Magnetic moments of Fe2SnBi3O8 (Ama2)

The starting structure is that of Fe2PbSb3O8 (Ama2), with Pb replaced by Sn, and Sb replaced by Bi.

Method
VASP relaxed the atoms and the lattice in PBE+U, with PBE PAW potentials (O, Fe_pv, Sn_d, Bi), a 520 eV cutoff, Gaussian smearing of 0.05 eV, U = 5.3 eV on Fe d and 4×3×3 k-points along the computed cell's own vectors. r2SCAN was run once at that geometry, with no U, from the same starting spins. The spins are collinear and spin–orbit coupling is left out, so no moment has an orbital part. An atom's moment is the part within a sphere round it, so the atoms' moments needn't add up to the cell's. In a test, such moments on V to Ni lay typically 0.2 to 0.4 μB from measured ordered moments. In a test, a search of spin orders like the one below ended with antiparallel spins for three in four known antiferromagnets, and with parallel ones for seven in eight ferromagnets.

Computing times, on virtual CPUs of a shared server
Method | k-points | Work | Runs | Total CPU time
PBE+U (VASP) | 4×3×3 | 1 cell of 28 atoms, relaxed | 9 | 16 h
r2SCAN (VASP) | 4×3×3 | 1 cell of 28 atoms, fixed geometry | 1 | 3 h
A total includes any relaxation, mostly from another method's geometry, and further runs for band edges, spin states, other properties or references, whose cells and meshes can differ.

A machine-learned potential finds that the relaxed structure, once disturbed, distorts and gains about 10 meV per atom or more. The PBE+U formation energy is against the pure elements, each relaxed by the same method but with no U on Fe. It includes the fitted corrections of Wang et al. (2021) that the Materials Project uses: −0.687 eV for each O and −2.256 eV for each Fe. In a test on known compounds, such values lay typically 0.05 eV per atom from measured enthalpies, and over 0.18 in one case of ten. It doesn't show whether the crystal is stable against other compounds.

Results
Property | Method and value
Net spin moment of the 28-atom cell | PBE+U gives 2.00 μB, r2SCAN gives 0.79 μB
Formation energy | PBE+U gives −1.604 eV/atom
Volume | PBE+U gives 16.73 Å³ per atom

In PBE+U the state given has antiparallel spins that don't cancel, and a gap at the computed k-points. Its spins started with sizes of 5 μB on Fe. The crystal was first relaxed from a start with parallel spins, and two other patterns of signs were then tried at that geometry. The lower lay 9 meV per atom of Fe below the first state, so it was relaxed in its turn and is the one given. The first had parallel spins, with a net moment of 18.00 μB for this cell. So small a difference leaves the true order open. The relaxation kept the symmetry of the atoms and their starting spins. Any distortions of under 0.02 Å were then averaged out. r2SCAN reached another spin state than PBE+U did.

Structure
The crystal is orthorhombic (Ama2). Its 28-atom cell in JSON:
{"lattice_angstrom": [[6.2777, 0.0, 0.0], [0.0, 6.0899, 6.1261], [0.0, -6.0899, 6.1261]], "species": ["O", "O", "O", "O", "O", "O", "O", "O", "O", "O", "O", "O", "O", "O", "O", "O", "Fe", "Fe", "Fe", "Fe", "Sn", "Sn", "Bi", "Bi", "Bi", "Bi", "Bi", "Bi"], "fractional": [[0.5, 0.8329, 0.8329], [0.9922, 0.3253, 0.6713], [0.4922, 0.6713, 0.3253], [0.0, 0.8329, 0.8329], [0.5078, 0.3253, 0.6713], [0.0078, 0.6713, 0.3253], [0.0, 0.1668, 0.1668], [0.5, 0.1668, 0.1668], [0.25, 0.3418, 0.4119], [0.75, 0.908, 0.1288], [0.25, 0.1288, 0.908], [0.75, 0.4119, 0.3418], [0.25, 0.6428, 0.5987], [0.75, 0.0921, 0.8743], [0.25, 0.8743, 0.0921], [0.75, 0.5987, 0.6428], [0.5, 0.5019, 0.5019], [0.0, 0.0001, 0.0001], [0.5, 0.0001, 0.0001], [0.0, 0.5019, 0.5019], [0.25, 0.8396, 0.3385], [0.75, 0.3385, 0.8396], [0.75, 0.8368, 0.6621], [0.25, 0.6621, 0.8368], [0.25, 0.1674, 0.6548], [0.75, 0.1698, 0.3355], [0.25, 0.3355, 0.1698], [0.75, 0.6548, 0.1674]]}

Spin moments in μB, in the same order of atoms:
PBE+U: 0.06 −0.01 −0.01 0.06 −0.01 −0.01 0.05 0.05 −0.01 0.16 0.16 −0.01 −0.02 0.17 0.17 −0.02 −3.72 4.30 4.30 −3.72 0.00 0.00 0.00 0.00 −0.01 0.01 0.01 −0.01
r2SCAN: 0.05 −0.05 −0.05 0.05 −0.05 −0.05 0.05 0.05 −0.07 0.16 0.16 −0.07 −0.09 0.17 0.17 −0.09 −3.82 4.01 4.01 −3.82 0.00 0.00 0.01 0.01 0.00 0.01 0.01 0.00